Relaxed structures: Ca3GeS

In Ca3GeS, every Ge atom was replaced by Si, Sr, Sn or Ba. Each began in the structure of Ca3GeS, and the atoms and the lattice relaxed within its symmetry.

Ca3SiS (Pm-3m), unstable to distortion according to a learned potential, relaxed in PBE (VASP):
{"group": "Pm-3m", "cell": {"a": 5.237}, "sites": [["Ca", "3c", 0, 0.5, 0.5], ["S", "1b", 0.5, 0.5, 0.5], ["Si", "1a", 0, 0, 0]]}

Ca3SnS (Pm-3m), unstable to distortion according to a learned potential, relaxed in PBE (VASP):
{"group": "Pm-3m", "cell": {"a": 5.313}, "sites": [["Ca", "3c", 0, 0.5, 0.5], ["S", "1b", 0.5, 0.5, 0.5], ["Sn", "1a", 0, 0, 0]]}

Ca3SnS (Pm-3m), held on the lattice of Ca3GeS, relaxed in PBE (VASP):
{"group": "Pm-3m", "cell": {"a": 5.261}, "sites": [["Ca", "3c", 0, 0.5, 0.5], ["S", "1b", 0.5, 0.5, 0.5], ["Sn", "1a", 0, 0, 0]]}
